Relaxed structures: HgZn4S3Se2

Biaxial strain was applied to HgZn4S3Se2 in the (0001) plane. Positive strain is tensile. Indices refer to the conventional cell of the ordered crystal (R3m). The atoms and the rest of the lattice relaxed, so that the only stress is the imposed one.

HgZn4S3Se2 (Cm), relaxed in WC (SIESTA):
{"group": "Cm", "cell": {"a": 6.813, "b": 3.934, "c": 16.552, "beta": 97.9}, "sites": [["Hg", "2a", 0.3034, 0.5, 0.4108], ["S", "2a", 0.0468, 0, 0.1387], ["S", "2a", 0.1511, 0.5, 0.953], ["S", "2a", 0.3541, 0.5, 0.5635], ["Se", "2a", 0.2521, 0, 0.7566], ["Se", "2a", 0.4437, 0, 0.3317], ["Zn", "2a", 0.1037, 0.5, 0.8114], ["Zn", "2a", 0.2018, 0, 0.6066], ["Zn", "2a", 0.3945, 0, 0.1814], ["Zn", "2a", 0.4989, 0.5, 0.9963]]}

HgZn4S3Se2 (Cm), -2% biaxial strain in the (0001) plane, relaxed in PBEsol (VASP):
{"group": "Cm", "cell": {"a": 6.646, "b": 3.837, "c": 16.642, "beta": 97.65}, "sites": [["Hg", "2a", 0.3042, 0.5, 0.4126], ["S", "2a", 0.0461, 0, 0.1376], ["S", "2a", 0.1504, 0.5, 0.9513], ["S", "2a", 0.3541, 0.5, 0.5629], ["Se", "2a", 0.2518, 0, 0.7555], ["Se", "2a", 0.4434, 0, 0.3302], ["Zn", "2a", 0.1038, 0.5, 0.8116], ["Zn", "2a", 0.2025, 0, 0.608], ["Zn", "2a", 0.3946, 0, 0.1832], ["Zn", "2a", 0.4991, 0.5, 0.9972]]}

HgZn4S3Se2 (Cm), -2% biaxial strain in the (0001) plane, relaxed in WC (SIESTA):
{"group": "Cm", "cell": {"a": 6.678, "b": 3.855, "c": 16.802, "beta": 97.62}, "sites": [["Hg", "2a", 0.304, 0.5, 0.4126], ["S", "2a", 0.0459, 0, 0.1373], ["S", "2a", 0.1507, 0.5, 0.9517], ["S", "2a", 0.3541, 0.5, 0.5622], ["Se", "2a", 0.2516, 0, 0.7553], ["Se", "2a", 0.4432, 0, 0.3302], ["Zn", "2a", 0.1041, 0.5, 0.8128], ["Zn", "2a", 0.2027, 0, 0.6079], ["Zn", "2a", 0.3944, 0, 0.1826], ["Zn", "2a", 0.4993, 0.5, 0.9975]]}

HgZn4S3Se2 (Cm), -1% biaxial strain in the (0001) plane, relaxed in PBEsol (VASP):
{"group": "Cm", "cell": {"a": 6.714, "b": 3.876, "c": 16.533, "beta": 97.8}, "sites": [["Hg", "2a", 0.1965, 0, 0.5883], ["S", "2a", 0.146, 0, 0.4365], ["S", "2a", 0.3491, 0, 0.0481], ["S", "2a", 0.4528, 0.5, 0.8617], ["Se", "2a", 0.0566, 0.5, 0.6691], ["Se", "2a", 0.2486, 0.5, 0.2438], ["Zn", "2a", 0.0008, 0, 0.0033], ["Zn", "2a", 0.1045, 0.5, 0.8173], ["Zn", "2a", 0.2981, 0.5, 0.3927], ["Zn", "2a", 0.397, 0, 0.1891]]}

HgZn4S3Se2 (Cm), -1% biaxial strain in the (0001) plane, relaxed in WC (SIESTA):
{"group": "Cm", "cell": {"a": 6.746, "b": 3.895, "c": 16.677, "beta": 97.75}, "sites": [["Hg", "2a", 0.3031, 0.5, 0.4117], ["S", "2a", 0.0463, 0, 0.138], ["S", "2a", 0.151, 0.5, 0.9523], ["S", "2a", 0.3544, 0.5, 0.5628], ["Se", "2a", 0.252, 0, 0.7559], ["Se", "2a", 0.443, 0, 0.3309], ["Zn", "2a", 0.1041, 0.5, 0.8121], ["Zn", "2a", 0.2026, 0, 0.6073], ["Zn", "2a", 0.3943, 0, 0.182], ["Zn", "2a", 0.4992, 0.5, 0.9969]]}

HgZn4S3Se2 (Cm), +1% biaxial strain in the (0001) plane, relaxed in PBEsol (VASP):
{"group": "Cm", "cell": {"a": 6.85, "b": 3.954, "c": 16.318, "beta": 98.05}, "sites": [["Hg", "2a", 0.1972, 0, 0.5903], ["S", "2a", 0.1451, 0, 0.4356], ["S", "2a", 0.3489, 0, 0.047], ["S", "2a", 0.4533, 0.5, 0.8603], ["Se", "2a", 0.0562, 0.5, 0.6676], ["Se", "2a", 0.2475, 0.5, 0.2427], ["Zn", "2a", 0.0013, 0, 0.0041], ["Zn", "2a", 0.1059, 0.5, 0.8181], ["Zn", "2a", 0.2979, 0.5, 0.3939], ["Zn", "2a", 0.3967, 0, 0.1904]]}

HgZn4S3Se2 (Cm), +1% biaxial strain in the (0001) plane, relaxed in WC (SIESTA):
{"group": "Cm", "cell": {"a": 6.882, "b": 3.973, "c": 16.429, "beta": 98.03}, "sites": [["Hg", "2a", 0.1974, 0, 0.5902], ["S", "2a", 0.1456, 0, 0.4359], ["S", "2a", 0.3483, 0, 0.0464], ["S", "2a", 0.4527, 0.5, 0.8605], ["Se", "2a", 0.0564, 0.5, 0.6675], ["Se", "2a", 0.2479, 0.5, 0.2427], ["Zn", "2a", 0.0009, 0, 0.0042], ["Zn", "2a", 0.1055, 0.5, 0.8191], ["Zn", "2a", 0.2984, 0.5, 0.3941], ["Zn", "2a", 0.3968, 0, 0.1894]]}

HgZn4S3Se2 (Cm), +2% biaxial strain in the (0001) plane, relaxed in PBEsol (VASP):
{"group": "Cm", "cell": {"a": 6.918, "b": 3.994, "c": 16.215, "beta": 98.18}, "sites": [["Hg", "2a", 0.3023, 0.5, 0.4086], ["S", "2a", 0.0471, 0, 0.1404], ["S", "2a", 0.1514, 0.5, 0.9535], ["S", "2a", 0.3548, 0.5, 0.5647], ["Se", "2a", 0.2527, 0, 0.7579], ["Se", "2a", 0.4439, 0, 0.3332], ["Zn", "2a", 0.1031, 0.5, 0.809], ["Zn", "2a", 0.2018, 0, 0.6055], ["Zn", "2a", 0.3942, 0, 0.1816], ["Zn", "2a", 0.4988, 0.5, 0.9955]]}

HgZn4S3Se2 (Cm), +2% biaxial strain in the (0001) plane, relaxed in WC (SIESTA):
{"group": "Cm", "cell": {"a": 6.95, "b": 4.013, "c": 16.312, "beta": 98.17}, "sites": [["Hg", "2a", 0.1977, 0, 0.5911], ["S", "2a", 0.1451, 0, 0.4353], ["S", "2a", 0.3484, 0, 0.0459], ["S", "2a", 0.4531, 0.5, 0.8598], ["Se", "2a", 0.0561, 0.5, 0.6667], ["Se", "2a", 0.2473, 0.5, 0.242], ["Zn", "2a", 0.0013, 0, 0.0048], ["Zn", "2a", 0.1063, 0.5, 0.8196], ["Zn", "2a", 0.2982, 0.5, 0.3947], ["Zn", "2a", 0.3966, 0, 0.1901]]}

HgZn4S3Se2 (Cm), +2% biaxial strain in the (0001) plane, other dimensions held, relaxed in PBEsol (VASP):
{"group": "Cm", "cell": {"a": 6.918, "b": 3.994, "c": 16.433, "beta": 98.09}, "sites": [["Hg", "2a", 0.1976, 0, 0.591], ["S", "2a", 0.1453, 0, 0.436], ["S", "2a", 0.3489, 0, 0.0471], ["S", "2a", 0.4532, 0.5, 0.8602], ["Se", "2a", 0.0562, 0.5, 0.667], ["Se", "2a", 0.2475, 0.5, 0.2426], ["Zn", "2a", 0.0012, 0, 0.004], ["Zn", "2a", 0.1056, 0.5, 0.8177], ["Zn", "2a", 0.2979, 0.5, 0.3939], ["Zn", "2a", 0.3967, 0, 0.1905]]}

HgZn4S3Se2 (Cm), +2% biaxial strain in the (0001) plane, other dimensions held, relaxed in WC (SIESTA):
{"group": "Cm", "cell": {"a": 6.95, "b": 4.013, "c": 16.554, "beta": 98.05}, "sites": [["Hg", "2a", 0.3026, 0.5, 0.4092], ["S", "2a", 0.047, 0, 0.1397], ["S", "2a", 0.1514, 0.5, 0.9533], ["S", "2a", 0.3544, 0.5, 0.5637], ["Se", "2a", 0.2523, 0, 0.7573], ["Se", "2a", 0.4441, 0, 0.3334], ["Zn", "2a", 0.1033, 0.5, 0.8102], ["Zn", "2a", 0.2017, 0, 0.6057], ["Zn", "2a", 0.3943, 0, 0.1816], ["Zn", "2a", 0.499, 0.5, 0.996]]}
